Relaxed structures: RhFeNi2O6

The Fe and Ni atoms of RhFeNi2O6 were arranged in different patterns on the sites that they share. All patterns used one cell of 20 atoms with 6 of these sites, and the atoms and the lattice relaxed.

RhFeNi2O6 (R3), R3 order with 100% unlike pairs, spin-polarized, relaxed in r2SCAN (VASP):
{"group": "R3", "cell": {"a": 4.988, "c": 13.56}, "sites": [["Fe", "3a", 0, 0, 0.7944], ["Ni", "3a", 0, 0, 0.5038], ["Ni", "3a", 0, 0, 0.9958], ["O", "9b", 0.0009, 0.3047, 0.9016], ["O", "9b", 0.0284, 0.6716, 0.0675], ["Rh", "3a", 0, 0, 0.3046]]}

RhFeNi2O6 (R3), R3 order with 100% unlike pairs, spin-polarized, relaxed in PBEsol (VASP) (doubtful):
{"group": "R3", "cell": {"a": 4.901, "c": 13.238}, "sites": [["Fe", "3a", 0, 0, 0.1993], ["Ni", "3a", 0, 0, 0.0023], ["Ni", "3a", 0, 0, 0.4968], ["O", "9b", 0.0031, 0.2964, 0.1011], ["O", "9b", 0.0178, 0.6714, 0.2652], ["Rh", "3a", 0, 0, 0.6963]]}

RhFeNi2O6 (R3), R3 order with 75% unlike pairs, spin-polarized, relaxed in r2SCAN (VASP):
{"group": "R3", "cell": {"a": 4.99, "c": 13.552}, "sites": [["Fe", "3a", 0, 0, 0.4957], ["Ni", "3a", 0, 0, 0.0034], ["Ni", "3a", 0, 0, 0.2034], ["O", "9b", 0.0056, 0.3116, 0.0993], ["O", "9b", 0.0109, 0.7003, 0.5997], ["Rh", "3a", 0, 0, 0.6947]]}

RhFeNi2O6 (R3), R3 order with 75% unlike pairs, spin-polarized, relaxed in PBEsol (VASP) (doubtful):
{"group": "R3", "cell": {"a": 4.906, "c": 13.32}, "sites": [["Fe", "3a", 0, 0, 0.5011], ["Ni", "3a", 0, 0, 0.0006], ["Ni", "3a", 0, 0, 0.8005], ["O", "9b", 0.0321, 0.3505, 0.5643], ["O", "9b", 0.0336, 0.6726, 0.0695], ["Rh", "3a", 0, 0, 0.3022]]}

RhFeNi2O6 (R3), R3 order with 50% unlike pairs, spin-polarized, relaxed in PBEsol (VASP) (doubtful):
{"group": "R3", "cell": {"a": 4.896, "c": 26.545}, "sites": [["Fe", "3a", 0, 0, 0.2486], ["Fe", "3a", 0, 0, 0.9977], ["Ni", "3a", 0, 0, 0.3993], ["Ni", "3a", 0, 0, 0.4995], ["Ni", "3a", 0, 0, 0.7517], ["Ni", "3a", 0, 0, 0.9003], ["O", "9b", 0.0042, 0.3068, 0.202], ["O", "9b", 0.0078, 0.3605, 0.3666], ["O", "9b", 0.0094, 0.7083, 0.4503], ["O", "9b", 0.0179, 0.7029, 0.95], ["Rh", "3a", 0, 0, 0.1506], ["Rh", "3a", 0, 0, 0.6516]]}
